Cubic TaOsSb from first principles

The starting structure is a calculated one from the Alexandria database (agm002183823).

The geometry is from r2SCAN (VASP, 450 eV cutoff) under symmetry constraints. Single-point runs followed with the hybrid HSE06 (VASP) and RPA@r2SCAN (VASP). Values from PBEsol (VASP) follow a separate relaxation.

Computing times, on virtual CPUs of a shared Intel Xeon server
Method | k-points | One run
r2SCAN (VASP) | 11×11×11 | not given
r2SCAN (GPAW) | 11×11×11 | 93 s on 2 CPUs
PBEsol (VASP) | 11×11×11 | not given
mTASK (VASP) | 11×11×11 | not given
MS2 (GPAW) | 11×11×11 | 95 s on 2 CPUs
HSE06 (VASP) | 10×10×10 | not given
RPA@r2SCAN (VASP) | n/a | not given
One run is the wall time to compute the 3-atom cell from scratch, at fixed geometry with those k-points, plus any analysis of its bands, orbitals and charges, which differs between methods. HSE06 (VASP) takes its exact exchange from every second k-point along each axis. The RPA's time for a cell covers about twenty starts of its program, on the primitive cell and several k-meshes, which count as one run.

Spin-orbit coupling is left out of the properties listed below, though the crystal holds Os and Sb. The RPA's numerical error is about 5 meV per atom in a crystal with a clear gap and 15 in one without, or at times three times that, so it doesn't resolve smaller differences.

The crystal is cubic, F-43m (No. 216), with a = 6.197 Å. Its sites are Sb 4b (0, 0, 1/2); Ta 4a (0, 0, 0); Os 4c (1/4, 1/4, 1/4).

Property | Method and value
Band gap (eV) | r2SCAN gives 0.80, HSE06 gives 1.25, PBEsol gives 0.52
Formation energy (eV/atom) | r2SCAN gives −0.364, PBEsol gives −0.234, RPA@r2SCAN gives −0.292
Volume per atom (Å³) | r2SCAN gives 19.83, PBEsol gives 19.56
Bulk modulus (GPa) | PBEsol gives 209
Harmonic-mean electron mass (m_e) | r2SCAN gives 0.319, PBEsol gives 0.307
Harmonic-mean hole mass (m_e) | r2SCAN gives 0.54, PBEsol gives 0.54
Shear modulus (GPa) | PBEsol gives 80
Debye temperature from elasticity (K) | PBEsol gives 297
Highest TO phonon at Γ (cm⁻¹) | PBEsol gives 201

In r2SCAN the gap is indirect; the conduction edge is mainly Ta d.

At 0 K, PBEsol finds no imaginary vibration at the zone centre.